Relaxed structures: Hf2NbSb

In Hf2NbSb, every Hf atom was replaced by Sc, Ti or Zr. Each began in the structure of Hf2NbSb, and the atoms and the lattice relaxed within its symmetry.

Hf2NbSb (P4/mmm), relaxed in PBEsol (VASP):
{"group": "P4/mmm", "cell": {"a": 3.6, "c": 6.183}, "sites": [["Hf", "2g", 0, 0, 0.2439], ["Nb", "1c", 0.5, 0.5, 0], ["Sb", "1d", 0.5, 0.5, 0.5]]}

Hf2NbSb (P4/mmm), relaxed in rSCAN (VASP):
{"group": "P4/mmm", "cell": {"a": 3.634, "c": 6.234}, "sites": [["Hf", "2g", 0, 0, 0.2447], ["Nb", "1c", 0.5, 0.5, 0], ["Sb", "1d", 0.5, 0.5, 0.5]]}

Hf2NbSb (P4/mmm), relaxed in MS-B86bl (VASP):
{"group": "P4/mmm", "cell": {"a": 3.621, "c": 6.213}, "sites": [["Hf", "2g", 0, 0, 0.2442], ["Nb", "1c", 0.5, 0.5, 0], ["Sb", "1d", 0.5, 0.5, 0.5]]}

Sc2NbSb (P4/mmm), relaxed in PBEsol (VASP):
{"group": "P4/mmm", "cell": {"a": 3.63, "c": 6.206}, "sites": [["Nb", "1c", 0.5, 0.5, 0], ["Sb", "1d", 0.5, 0.5, 0.5], ["Sc", "2g", 0, 0, 0.2453]]}

Sc2NbSb (P4/mmm), relaxed in MS-B86bl (VASP):
{"group": "P4/mmm", "cell": {"a": 3.672, "c": 6.323}, "sites": [["Nb", "1c", 0.5, 0.5, 0], ["Sb", "1d", 0.5, 0.5, 0.5], ["Sc", "2g", 0, 0, 0.2454]]}

Ti2NbSb (P4/mmm), relaxed in PBEsol (VASP):
{"group": "P4/mmm", "cell": {"a": 3.446, "c": 5.918}, "sites": [["Nb", "1c", 0.5, 0.5, 0], ["Sb", "1d", 0.5, 0.5, 0.5], ["Ti", "2g", 0, 0, 0.2425]]}

Ti2NbSb (P4/mmm), relaxed in MS-B86bl (VASP):
{"group": "P4/mmm", "cell": {"a": 3.479, "c": 5.972}, "sites": [["Nb", "1c", 0.5, 0.5, 0], ["Sb", "1d", 0.5, 0.5, 0.5], ["Ti", "2g", 0, 0, 0.2427]]}

Zr2NbSb (P4/mmm), relaxed in PBEsol (VASP):
{"group": "P4/mmm", "cell": {"a": 3.631, "c": 6.196}, "sites": [["Nb", "1c", 0.5, 0.5, 0], ["Sb", "1d", 0.5, 0.5, 0.5], ["Zr", "2g", 0, 0, 0.247]]}

Zr2NbSb (P4/mmm), relaxed in rSCAN (VASP):
{"group": "P4/mmm", "cell": {"a": 3.67, "c": 6.272}, "sites": [["Nb", "1c", 0.5, 0.5, 0], ["Sb", "1d", 0.5, 0.5, 0.5], ["Zr", "2g", 0, 0, 0.2476]]}

Zr2NbSb (P4/mmm), relaxed in MS-B86bl (VASP):
{"group": "P4/mmm", "cell": {"a": 3.659, "c": 6.252}, "sites": [["Nb", "1c", 0.5, 0.5, 0], ["Sb", "1d", 0.5, 0.5, 0.5], ["Zr", "2g", 0, 0, 0.2473]]}

Ti2NbSb (P4/mmm), held on the lattice of Hf2NbSb, relaxed in r2SCAN (VASP):
{"group": "P4/mmm", "cell": {"a": 3.632, "c": 6.234}, "sites": [["Nb", "1c", 0.5, 0.5, 0], ["Sb", "1d", 0.5, 0.5, 0.5], ["Ti", "2g", 0, 0, 0.2398]]}

Ti2NbSb (P4/mmm), held on the lattice of Hf2NbSb, relaxed in PBEsol (VASP):
{"group": "P4/mmm", "cell": {"a": 3.6, "c": 6.183}, "sites": [["Nb", "1c", 0.5, 0.5, 0], ["Sb", "1d", 0.5, 0.5, 0.5], ["Ti", "2g", 0, 0, 0.2385]]}

Ti2NbSb (P4/mmm), held on the lattice of Hf2NbSb, relaxed in MS-B86bl (VASP):
{"group": "P4/mmm", "cell": {"a": 3.621, "c": 6.213}, "sites": [["Nb", "1c", 0.5, 0.5, 0], ["Sb", "1d", 0.5, 0.5, 0.5], ["Ti", "2g", 0, 0, 0.24]]}
